Sc5Hf3N8 (R-3m)

The starting structure is a calculated one from the Alexandria database (agm005718222).

How was it computed?
We optimised the atoms and lattice with plane-wave r2SCAN, keeping the symmetry. For comparison we relaxed it with PBEsol and the machine-learned potential MACE-MPA-0.

Computing times, on virtual CPUs of a shared Intel Xeon server
Method | k-points | One run
r2SCAN | 7×7×7 | 2.2 min on 2 CPUs
PBEsol | 7×7×7 | 2.8 min on 1 CPU
r2SCAN+SOC | 7×7×7 | 4 min on 4 CPUs
HSE06 | 7×7×7 | 2.8 min on 12 CPUs
HISS | 7×7×7 | 2.2 min on 12 CPUs
MACE-MPA-0 | n/a | 1 s on 1 CPU
One run is the wall time to compute the 16-atom cell from scratch, at fixed geometry with those k-points, plus any analysis of its bands, orbitals and charges, which differs between methods.

The density of states is a broadened average over interpolated bands, and can be 20% or more from the value at the Fermi level itself.

Where are the atoms?
The crystal is trigonal (R-3m). Its primitive cell in fractional coordinates:
a, b, c = 6.372, 6.372, 6.372 Å; α, β, γ = 59.99°, 59.99°, 59.99°
N 0.2516 0.2516 0.2516
N 0.7484 0.7484 0.7484
N 0.75 0.2544 0.75
N 0.25 0.7456 0.25
N 0.75 0.75 0.2544
N 0.25 0.25 0.7456
N 0.2544 0.75 0.75
N 0.7456 0.25 0.25
Sc 0 0 0
Sc 0.5 0.5 0.5
Sc 0 0 0.5
Sc 0.5 0 0
Sc 0 0.5 0
Hf 0.5 0.5 0
Hf 0 0.5 0.5
Hf 0.5 0 0.5

What does the calculation predict?
Formation energy (eV/atom): r2SCAN gives −2.164, PBEsol gives −2.084, MACE-MPA-0 gives −1.994
Volume per atom (Å³): r2SCAN gives 11.43, PBEsol gives 11.21, MACE-MPA-0 gives 11.47
Bulk modulus (GPa): r2SCAN gives 236, PBEsol gives 238, MACE-MPA-0 gives 227
Density of states within 0.4 eV of E_F (states/eV per atom): r2SCAN gives 0.20, PBEsol gives 0.20
Shear modulus (GPa): r2SCAN gives 183, PBEsol gives 183, MACE-MPA-0 gives 174

It has no band gap in r2SCAN, and the states at the Fermi level are mainly Sc d and Hf d. It has none in HSE06 or HISS either.

What is known of its stability?
At 0 K, PBEsol finds no imaginary vibration at the zone centre.